Computed properties of Pd3RhNi4As2P2 (I4mm)

Pd3RhNi4As2P2 was modelled from Rh2Ni2AsP (P4mm) by replacing 75% of the Rh by Pd in an ordered pattern.

How was it computed?
Structure relaxed by PBEsol in a DFT program. Relaxed separately: the machine-learned potential PET-OMat-S and r2SCAN.

Computing times, on virtual CPUs of a shared Intel Xeon server
Method | k-points | One run
PBEsol | 7×7×7 | 2.4 min on 1 CPU
r2SCAN | 7×7×7 | 2.4 min on 1 CPU
PET-OMat-S | n/a | under 1 s on 1 CPU
PBEsol+DMFT (w2dynamics) | 8×8×8 | not given
One run is the wall time to compute the 12-atom cell from scratch, at fixed geometry with those k-points, plus any analysis of its bands, orbitals and charges, which differs between methods. DMFT's k-points and times are for primitive cells, which can have fewer atoms, and one run covers its bands and all the iterations of its loop.

The properties listed below are for a state with no moment on Ni. The formation energy's elemental references include orthorhombic P. The density of states is a broadened average over interpolated bands, and can be 20% or more from the value at the Fermi level itself.

What does the calculation predict?
Property | PBEsol | PET-OMat-S | r2SCAN
Formation energy (eV/atom) | −0.469 | −0.430 | −0.435
Volume per atom (Å³) | 12.91 | 13.42 | 13.18
Bulk modulus (GPa) | 192 | 164 | 177
Density of states within 0.4 eV of E_F (states/eV per atom) | 0.57 | n/a | 0.56

It has no band gap in PBEsol. Dynamical mean-field theory (PBEsol+DMFT in w2dynamics; U = 8.5 eV and J = 0.93 eV on Ni d; U = 5.1 eV and J = 0.7 eV on Pd d; U = 4.5 eV and J = 0.67 eV on Rh d; a static U of 2 eV on As p and 2 eV on P p) describes the paramagnet at 600 K. Such results depend on U and J, and some true Mott insulators stay metals. The paramagnet is a Fermi liquid. It has a mass enhancement of 1.2 and no large unscreened d moment.

What is known of its stability?
At 0 K, PBEsol finds no imaginary vibration at the zone centre. Its PBEsol energy of mixing from Rh2Ni2AsP and Pd2Ni2AsP in the P4mm structure is +8 meV/atom.

Where are the atoms?
The crystal is tetragonal (I4mm). Its primitive cell in fractional coordinates:
a, b, c = 5.064, 5.064, 7.022 Å; α, β, γ = 111.13°, 111.13°, 90°
P 0.111 0.611 0.2221
P 0.6155 0.1155 0.231
Ni 0.7499 0.7514 0.0013
Ni 0.2514 0.2499 0.0013
Ni 0.2514 0.7514 0.0013
Ni 0.7499 0.2499 0.0013
As 0.3718 0.3718 0.7437
As 0.8718 0.8718 0.7437
Pd 0.1734 0.1734 0.3468
Pd 0.6734 0.6734 0.3468
Pd 0.3017 0.8017 0.6034
Rh 0.8016 0.3016 0.6032